MgScCo2Ni2 (Imm2)

This crystal was built from MgScNi4 (F-43m) by replacing 50% of the Ni by Co in an ordered pattern.

Our DFT code relaxed the cell in r2SCAN, with our DFT code's soft PAW datasets, plane waves to 500 eV, Gaussian smearing of 0.1 eV. A copy was also relaxed with the hybrid HSE06 (our DFT code) and PBEsol (our DFT code).

Computing times, on virtual CPUs of a shared AMD EPYC server
Method | k-points | One run
r2SCAN (our DFT code) | 10×10×10 | 2.1 min on 2 CPUs
PBEsol (our DFT code) | 10×10×10 | 2.4 min on 1 CPU
r2SCAN+rVV10 (our DFT code) | 10×10×10 | 87 s on 2 CPUs
HSE06 (our DFT code) | 8×8×8 | 88 s on 12 CPUs
PBEsol+DMFT (w2dynamics) | 10×10×10 | not given
One run is the wall time to compute the 6-atom cell from scratch, at fixed geometry with those k-points, plus any analysis of its bands, orbitals and charges, which differs between methods. DMFT's k-points and times are for primitive cells, which can have fewer atoms, and one run covers its bands and all the iterations of its loop.

r2SCAN tends to overstate a metal's moments. HSE06 tends to make a metal's bands too wide and its moments too large, so a GGA is often nearer to measurement. Bulk MgScCo2Ni2 was computed with parallel spins. At its relaxed geometry under PBEsol, one antiparallel start ends within 15 meV per magnetic atom, so the true order is left open. That test may not hold for r2SCAN, which finds much larger moments.

data_MgScCo2Ni2
_symmetry_space_group_name_H-M 'Imm2'
_symmetry_Int_Tables_number 44
_cell_length_a 4.741
_cell_length_b 4.913
_cell_length_c 6.885
_cell_angle_alpha 90
_cell_angle_beta 90
_cell_angle_gamma 90
loop_
_atom_site_label
_atom_site_fract_x
_atom_site_fract_y
_atom_site_fract_z
Mg1 0.5 0 0.2512
Sc1 0 0 0.9971
Ni1 0 0.2489 0.3754
Co1 0.2529 0 0.6255

Formation energy (eV/atom): r2SCAN gives −0.264, HSE06 gives −0.352, PBEsol gives −0.298
Spin moment per atom (μB): r2SCAN gives 0.58, HSE06 gives 0.68, PBEsol gives 0.37
Volume per atom (Å³): r2SCAN gives 13.37, HSE06 gives 14.01, PBEsol gives 12.83
Bulk modulus (GPa): PBEsol gives 150

It has no band gap in r2SCAN, and the states at the Fermi level are mainly Co d and Ni d. It has none in HSE06 either. OFR2 in the program VASP has no result, as it failed a test of convergence. Dynamical mean-field theory (PBEsol+DMFT in w2dynamics; U = 7.3 eV and J = 0.88 eV on Co d; U = 8.5 eV and J = 0.93 eV on Ni d) describes the paramagnet at 600 K. Such results depend on U and J. The paramagnet is a Fermi liquid. It has a mass enhancement of 1.8 and no large unscreened d moment.

At 0 K, r2SCAN finds no imaginary vibration at the zone centre. Its r2SCAN energy of mixing from MgScNi4 and MgScCo4 in the F-43m structure is +23 meV/atom.